Relaxed structures: Mg2Zn3SSe4

In Mg2Zn3SSe4, every Mg atom was replaced by Be or Ca. Each began in the structure of Mg2Zn3SSe4, and the atoms and the lattice relaxed within its symmetry.

Mg2Zn3SSe4 (R3m), relaxed in LDA+U (VASP):
{"group": "R3m", "cell": {"a": 3.952, "c": 49.075}, "sites": [["Mg", "3a", 0, 0, 0.2027], ["Mg", "3a", 0, 0, 0.7973], ["S", "3a", 0, 0, 0.9514], ["Se", "3a", 0, 0, 0.1511], ["Se", "3a", 0, 0, 0.3472], ["Se", "3a", 0, 0, 0.5562], ["Se", "3a", 0, 0, 0.7454], ["Zn", "3a", 0, 0, 0.3959], ["Zn", "3a", 0, 0, 0.605], ["Zn", "3a", 0, 0, 0.9978]]}

Mg2Zn3SSe4 (R3m), relaxed in OFR2 (VASP):
{"group": "R3m", "cell": {"a": 4.006, "c": 49.5}, "sites": [["Mg", "3a", 0, 0, 0.2024], ["Mg", "3a", 0, 0, 0.7981], ["S", "3a", 0, 0, 0.951], ["Se", "3a", 0, 0, 0.1509], ["Se", "3a", 0, 0, 0.3475], ["Se", "3a", 0, 0, 0.555], ["Se", "3a", 0, 0, 0.7465], ["Zn", "3a", 0, 0, 0.3966], ["Zn", "3a", 0, 0, 0.6042], ["Zn", "3a", 0, 0, 0.9979]]}

Mg2Zn3SSe4 (R3m), relaxed in LDA (SIESTA):
{"group": "R3m", "cell": {"a": 3.978, "c": 49.2}, "sites": [["Mg", "3a", 0, 0, 0.2027], ["Mg", "3a", 0, 0, 0.7971], ["S", "3a", 0, 0, 0.0489], ["Se", "3a", 0, 0, 0.2546], ["Se", "3a", 0, 0, 0.4439], ["Se", "3a", 0, 0, 0.6529], ["Se", "3a", 0, 0, 0.849], ["Zn", "3a", 0, 0, 0.0024], ["Zn", "3a", 0, 0, 0.3946], ["Zn", "3a", 0, 0, 0.6038]]}

Be2Zn3SSe4 (R3m), relaxed in r2SCAN (our DFT code):
{"group": "R3m", "cell": {"a": 3.826, "c": 47.066}, "sites": [["Be", "3a", 0, 0, 0.1974], ["Be", "3a", 0, 0, 0.8018], ["S", "3a", 0, 0, 0.0518], ["Se", "3a", 0, 0, 0.2446], ["Se", "3a", 0, 0, 0.4538], ["Se", "3a", 0, 0, 0.6493], ["Se", "3a", 0, 0, 0.8493], ["Zn", "3a", 0, 0, 0.0026], ["Zn", "3a", 0, 0, 0.4017], ["Zn", "3a", 0, 0, 0.5977]]}

Be2Zn3SSe4 (R3m), relaxed in PBEsol (our DFT code):
{"group": "R3m", "cell": {"a": 3.802, "c": 46.785}, "sites": [["Be", "3a", 0, 0, 0.1982], ["Be", "3a", 0, 0, 0.8029], ["S", "3a", 0, 0, 0.948], ["Se", "3a", 0, 0, 0.1507], ["Se", "3a", 0, 0, 0.3507], ["Se", "3a", 0, 0, 0.546], ["Se", "3a", 0, 0, 0.7556], ["Zn", "3a", 0, 0, 0.4023], ["Zn", "3a", 0, 0, 0.5982], ["Zn", "3a", 0, 0, 0.9973]]}

Be2Zn3SSe4 (R3m), relaxed in LDA+U (VASP):
{"group": "R3m", "cell": {"a": 3.751, "c": 46.115}, "sites": [["Be", "3a", 0, 0, 0.1986], ["Be", "3a", 0, 0, 0.8026], ["S", "3a", 0, 0, 0.9482], ["Se", "3a", 0, 0, 0.1507], ["Se", "3a", 0, 0, 0.3504], ["Se", "3a", 0, 0, 0.5466], ["Se", "3a", 0, 0, 0.755], ["Zn", "3a", 0, 0, 0.402], ["Zn", "3a", 0, 0, 0.5987], ["Zn", "3a", 0, 0, 0.9973]]}

Be2Zn3SSe4 (R3m), relaxed in OFR2 (VASP):
{"group": "R3m", "cell": {"a": 3.811, "c": 46.865}, "sites": [["Be", "3a", 0, 0, 0.1973], ["Be", "3a", 0, 0, 0.8018], ["S", "3a", 0, 0, 0.0518], ["Se", "3a", 0, 0, 0.2446], ["Se", "3a", 0, 0, 0.4538], ["Se", "3a", 0, 0, 0.6493], ["Se", "3a", 0, 0, 0.8494], ["Zn", "3a", 0, 0, 0.0026], ["Zn", "3a", 0, 0, 0.4017], ["Zn", "3a", 0, 0, 0.5978]]}

Ca2Zn3SSe4 (R3m), unstable to distortion according to a learned potential, relaxed in PBEsol (our DFT code):
{"group": "R3m", "cell": {"a": 4.092, "c": 53.113}, "sites": [["Ca", "3a", 0, 0, 0.2068], ["Ca", "3a", 0, 0, 0.7952], ["S", "3a", 0, 0, 0.0459], ["Se", "3a", 0, 0, 0.2604], ["Se", "3a", 0, 0, 0.4368], ["Se", "3a", 0, 0, 0.6545], ["Se", "3a", 0, 0, 0.8481], ["Zn", "3a", 0, 0, 0.0023], ["Zn", "3a", 0, 0, 0.3911], ["Zn", "3a", 0, 0, 0.6088]]}

Ca2Zn3SSe4 (R3m), unstable to distortion according to a learned potential, relaxed in LDA+U (VASP):
{"group": "R3m", "cell": {"a": 4.017, "c": 52.513}, "sites": [["Ca", "3a", 0, 0, 0.2048], ["Ca", "3a", 0, 0, 0.7928], ["S", "3a", 0, 0, 0.9543], ["Se", "3a", 0, 0, 0.152], ["Se", "3a", 0, 0, 0.3454], ["Se", "3a", 0, 0, 0.5638], ["Se", "3a", 0, 0, 0.7392], ["Zn", "3a", 0, 0, 0.3908], ["Zn", "3a", 0, 0, 0.6093], ["Zn", "3a", 0, 0, 0.9976]]}

Ca2Zn3SSe4 (R3m), unstable to distortion according to a learned potential, relaxed in OFR2 (VASP):
{"group": "R3m", "cell": {"a": 4.098, "c": 53.01}, "sites": [["Ca", "3a", 0, 0, 0.2048], ["Ca", "3a", 0, 0, 0.7932], ["S", "3a", 0, 0, 0.9541], ["Se", "3a", 0, 0, 0.1519], ["Se", "3a", 0, 0, 0.3454], ["Se", "3a", 0, 0, 0.5631], ["Se", "3a", 0, 0, 0.7396], ["Zn", "3a", 0, 0, 0.3911], ["Zn", "3a", 0, 0, 0.6089], ["Zn", "3a", 0, 0, 0.9978]]}

Ca2Zn3SSe4 (R3m), unstable to distortion according to a learned potential, relaxed in LDA (SIESTA):
{"group": "R3m", "cell": {"a": 4.037, "c": 52.458}, "sites": [["Ca", "3a", 0, 0, 0.2049], ["Ca", "3a", 0, 0, 0.7929], ["S", "3a", 0, 0, 0.9539], ["Se", "3a", 0, 0, 0.1518], ["Se", "3a", 0, 0, 0.3453], ["Se", "3a", 0, 0, 0.5634], ["Se", "3a", 0, 0, 0.7394], ["Zn", "3a", 0, 0, 0.3912], ["Zn", "3a", 0, 0, 0.6096], ["Zn", "3a", 0, 0, 0.9975]]}
